Crystal record: Mg4Zn4Se7Te (P3m1)

Mg4Zn4Se7Te was modelled from Cd4Zn4Se7Te (P3m1; itself made from CdSe by substitution) by replacing Cd by Hg, then replacing Hg by Mg.

How was it computed?
r2SCAN: meta-GGA DFT (VASP), gave the structure
G0W0@r2SCAN: many-body GW (VASP), at the r2SCAN geometry

Computing times, on virtual CPUs of a shared AMD EPYC server
Method | k-points | One run
r2SCAN (VASP) | 7×7×1 | not given
r2SCAN (GPAW) | 7×7×1 | 29 min on 8 CPUs
MS-PBEl (VASP) | 7×7×1 | not given
ωB97X (VASP) | 4×4×1 | not given
HSE06 (VASP) | 4×4×1 | not given
G0W0@r2SCAN (VASP) | 3×3×1 | not given
One run is the wall time to compute the 16-atom cell from scratch, at fixed geometry with those k-points, plus any analysis of its bands, orbitals and charges, which differs between methods.

The G0W0@r2SCAN gap is rough, as its basis and k-mesh aren't fully converged. Spin-orbit coupling is left out of the properties listed below, though the crystal holds Te.

Where are the atoms?
Trigonal, P3m1 (No. 156), with a = 4.135 Å, c = 27.288 Å
Zn 1b (1/3, 2/3, 0.1164), 1b (1/3, 2/3, 0.6352), 1b (1/3, 2/3, 0.8802), 1a (0, 0, 0.9981)
Se 1b (1/3, 2/3, 0.2064), 1a (0, 0, 0.0884), 1a (0, 0, 0.3326), 1b (1/3, 2/3, 0.7251), 1a (0, 0, 0.6068), 1b (1/3, 2/3, 0.9703), 1a (0, 0, 0.8517)
Mg 1a (0, 0, 0.2385), 1b (1/3, 2/3, 0.3653), 1a (0, 0, 0.5124), 1a (0, 0, 0.7572)
Te 1b (1/3, 2/3, 0.4671)

What does the calculation predict?
Method | Band gap (eV) | Formation energy (eV/atom) | Volume per atom (Å³) | Harmonic-mean electron mass (m_e)
r2SCAN | 1.18 | −1.072 | 25.26 | 0.172
G0W0@r2SCAN | 2.26 | n/a | n/a | n/a

In r2SCAN the gap is direct; the valence edge is mainly Te p; the conduction edge is mainly Zn s and Se s. ωB97X typically makes a semiconductor's gap 4.2 eV too wide. The hybrid ωB97X in the program VASP disagrees on the band gap, giving 5.98 eV. Local-orbital LDA in the program GPAW disagrees on the band gap, giving 0.42 eV.

What is known of its stability?
At 0 K, the machine-learned potential PET-OMat-S finds no imaginary vibration in a supercell of 64 atoms.